Relaxed structures: LiCl

Films of LiCl with (001) faces were cut to different thicknesses. Each has the bulk's composition, and bare surfaces. The in-plane lattice was held at the bulk's, and all atoms relaxed.

The (001) surface of LiCl (Fm-3m), 7.7 Å film, relaxed in PBEsol (GPAW) (doubtful):
6
Lattice="3.5871 0 0 0 3.5871 0 0 0 18.1174" pbc="T T F"
Cl 0 0 6.468
Li 1.794 1.794 6.618
Li 0 0 9.059
Cl 1.794 1.794 9.059
Li 1.794 1.794 11.5
Cl 0 0 11.649

The (001) surface of LiCl (Fm-3m), 10.2 Å film, relaxed in PBEsol (GPAW) (doubtful):
8
Lattice="3.5871 0 0 0 3.5871 0 0 0 20.6761" pbc="T T F"
Cl 0 0 6.465
Li 1.794 1.794 6.645
Li 0 0 8.997
Cl 1.794 1.794 9.083
Cl 0 0 11.593
Li 1.794 1.794 11.68
Li 0 0 14.032
Cl 1.794 1.794 14.212

The (001) surface of LiCl (Fm-3m), 12.8 Å film, relaxed in PBEsol (GPAW) (doubtful):
10
Lattice="3.5871 0 0 0 3.5871 0 0 0 23.2348" pbc="T T F"
Cl 0 0 6.474
Li 1.794 1.794 6.644
Li 0 0 9.023
Cl 1.794 1.794 9.082
Cl 0 0 11.617
Li 1.794 1.794 11.617
Li 0 0 14.212
Cl 1.794 1.794 14.152
Li 1.794 1.794 16.591
Cl 0 0 16.761

The (001) surface of LiCl (Fm-3m), 15.4 Å film, relaxed in PBEsol (GPAW) (doubtful):
12
Lattice="3.5871 0 0 0 3.5871 0 0 0 25.7935" pbc="T T F"
Cl 0 0 6.478
Li 1.794 1.794 6.651
Li 0 0 9.022
Cl 1.794 1.794 9.089
Cl 0 0 11.616
Li 1.794 1.794 11.642
Li 0 0 14.152
Cl 1.794 1.794 14.177
Cl 0 0 16.704
Li 1.794 1.794 16.772
Li 0 0 19.143
Cl 1.794 1.794 19.316
